VPdAu (I4mm)

The starting structure is a calculated one from the Alexandria database (agm001837813).

Our DFT code relaxed the cell in PBEsol, with our DFT code's soft PAW datasets, plane waves to 420 eV, Gaussian smearing of 0.1 eV. That geometry also served for the hybrid HSE06 (our DFT code). A copy was also relaxed with the machine-learned potential MACE-MPA-0 and r2SCAN (our DFT code).

Computing times, on virtual CPUs of a shared AMD EPYC server
Method | k-points | One run
PBEsol (our DFT code) | 13×13×13 | 36 s on 1 CPU
MVS (VASP) | 13×13×13 | not given
r2SCAN (our DFT code) | 13×13×13 | 40 s on 1 CPU
HSE06 (our DFT code) | 12×12×12 | 1.9 min on 8 CPUs
HSEsol (our DFT code) | 12×12×12 | 94 s on 8 CPUs
MACE-MPA-0 | n/a | under 1 s on 1 CPU
One run is the wall time to compute the 3-atom cell from scratch, at fixed geometry with those k-points, plus any analysis of its bands, orbitals and charges, which differs between methods.

The Fermi velocity is from interpolated bands, which at times puts it 10 to 20% too low. HSE06 tends to make a metal's bands too wide and its moments too large, so a GGA is often nearer to measurement. The density of states is a broadened average over interpolated bands, and can be 20% or more from the value at the Fermi level itself.

The crystal is tetragonal, I4mm (No. 107), with a = 2.751 Å, c = 11.682 Å. Its sites are V 2a (0, 0, 0.9995); Pd 2a (0, 0, 0.6503); Au 2a (0, 0, 0.3340).

Property | PBEsol | HSE06 | MACE-MPA-0 | r2SCAN
Formation energy (eV/atom) | −0.163 | n/a | −0.134 | −0.138
Volume per atom (Å³) | 14.73 | n/a | 15.57 | 15.08
Bulk modulus (GPa) | 200 | n/a | 138 | 185
Density of states at E_F (states/eV per atom) | 1.00 | 0.75 | n/a | 0.99
Shear modulus (GPa) | 75 | n/a | 52 | 65
Debye temperature from elasticity (K) | 323 | n/a | 271 | 302
Highest phonon at Γ (cm⁻¹) | 269 | n/a | 204 | 265
Mean Fermi velocity (10⁵ m/s) | 3.4 | 4.1 | n/a | 3.3

It has no band gap in PBEsol, and the states at the Fermi level are mainly V d. It has none in HSE06 or HSEsol either.

At 0 K, PBEsol finds no imaginary vibration at the zone centre.